Computed properties of Rb3La3S3Te2Se (Cm)

This crystal was built from KLaSSe (R3m) by replacing 66.7% of the Se by Te in an ordered pattern, then replacing K by Rb.

How was it computed?
We optimised the atoms and lattice with plane-wave r2SCAN in our DFT code, keeping the symmetry. For comparison we relaxed it with the hybrid HSE06 (VASP) and PBEsol (our DFT code).

Computing times, on virtual CPUs of a shared AMD EPYC server
Method | k-points | One run
r2SCAN (our DFT code) | 4×4×4 | 2.8 min on 1 CPU
PBEsol (our DFT code) | 4×4×4 | 1.7 min on 1 CPU
r2SCAN+SOC (our DFT code) | 4×4×4 | 2 min on 4 CPUs
HISS (our DFT code) | 2×2×2 | 2 min on 1 CPU
HSE06 (VASP) | 2×2×2 | not given
One run is the wall time to compute the 12-atom cell from scratch, at fixed geometry with those k-points, plus any analysis of its bands, orbitals and charges, which differs between methods. Semilocal runs correct the energies, forces and stresses of HISS (our DFT code) and HSE06 (VASP) for a coarse k-mesh, and a single run's time leaves them out.

Spin-orbit coupling is left out of the properties listed below, though the crystal holds Te. The formation energy's elemental references include the S8 molecule. The HSE06 k-mesh is coarse, which can put its gap about 0.05 eV off.

Where are the atoms?
The crystal is monoclinic (Cm). Its primitive cell in extended XYZ format, in Å:
12
Lattice="-6.7089 -3.8723 0.0002 -6.7098 3.8739 0.0005 2.237 -1.2916 -8.0204" pbc="T T T"
S -11.183 -1.27 -2.383
S -2.213 -1.304 -2.386
S -6.727 -1.3 -2.384
Rb -6.712 3.756 -0.068
Rb -4.584 0.065 -0.05
Rb -8.844 0.062 -0.068
Se -4.467 -0.003 -5.467
Te -8.951 -0.004 -5.704
Te -6.707 -3.866 -5.704
La -2.284 1.262 -3.79
La -6.657 1.261 -3.824
La -4.471 -2.525 -3.79

What does the calculation predict?
Property | r2SCAN | HSE06 | PBEsol
Band gap (eV) | 2.31 | 2.68 | 1.85
Formation energy (eV/atom) | −2.018 | −1.921 | −1.721
Volume per atom (Å³) | 34.74 | 34.59 | 33.33
Mean static permittivity | 12.2 | n/a | 13.0
Bulk modulus (GPa) | n/a | n/a | 34

In r2SCAN the gap is indirect; the conduction edge is mainly La d.

What is known of its stability?
At 0 K, r2SCAN finds no imaginary vibration at the zone centre.